Relaxed structures: MgGeN2

In MgGeN2, one N atom in 14 was replaced by C, O or S. All runs used one cell of 28 atoms, in which the atoms and the lattice relaxed.

C substituting for N in MgGeN2 (R-3m), 1 in 14, spin-polarized, relaxed in PBEsol:
{"group": "R3", "cell": {"a": 7.903, "c": 14.879}, "sites": [["C", "3a", 0, 0, 0.0225], ["Ge", "3a", 0, 0, 0.2858], ["Ge", "9b", 0.0487, 0.2411, 0.9541], ["Ge", "9b", 0.1427, 0.7125, 0.2859], ["Mg", "3a", 0, 0, 0.7872], ["Mg", "9b", 0.0462, 0.2371, 0.4524], ["Mg", "9b", 0.1398, 0.7154, 0.7862], ["N", "3a", 0, 0, 0.5444], ["N", "9b", 0.0439, 0.234, 0.6935], ["N", "9b", 0.0464, 0.2373, 0.2112], ["N", "9b", 0.1406, 0.7157, 0.5434], ["N", "9b", 0.1428, 0.7105, 0.0267]]}

O substituting for N in MgGeN2 (R-3m), 1 in 14, relaxed in PBEsol:
{"group": "R3", "cell": {"a": 7.898, "c": 14.994}, "sites": [["Ge", "3a", 0, 0, 0.1427], ["Ge", "9b", 0.0498, 0.2489, 0.8057], ["Ge", "9b", 0.1417, 0.7115, 0.1435], ["Mg", "3a", 0, 0, 0.6431], ["Mg", "9b", 0.0464, 0.2367, 0.309], ["Mg", "9b", 0.1422, 0.7136, 0.6418], ["N", "3a", 0, 0, 0.4013], ["N", "9b", 0.048, 0.2392, 0.5515], ["N", "9b", 0.0487, 0.2376, 0.0668], ["N", "9b", 0.1428, 0.7151, 0.8845], ["N", "9b", 0.1458, 0.7137, 0.4033], ["O", "3a", 0, 0, 0.895]]}

S substituting for N in MgGeN2 (R-3m), 1 in 14, relaxed in PBEsol:
{"group": "R3", "cell": {"a": 8.01, "c": 15.239}, "sites": [["Ge", "3a", 0, 0, 0.2853], ["Ge", "9b", 0.0483, 0.257, 0.9468], ["Ge", "9b", 0.1415, 0.7077, 0.2871], ["Mg", "3a", 0, 0, 0.7871], ["Mg", "9b", 0.0399, 0.2338, 0.4502], ["Mg", "9b", 0.1215, 0.7154, 0.7924], ["N", "3a", 0, 0, 0.5448], ["N", "9b", 0.0439, 0.2336, 0.6932], ["N", "9b", 0.0507, 0.239, 0.2099], ["N", "9b", 0.1429, 0.7098, 0.0248], ["N", "9b", 0.1459, 0.7208, 0.544], ["S", "3a", 0, 0, 0.0375]]}
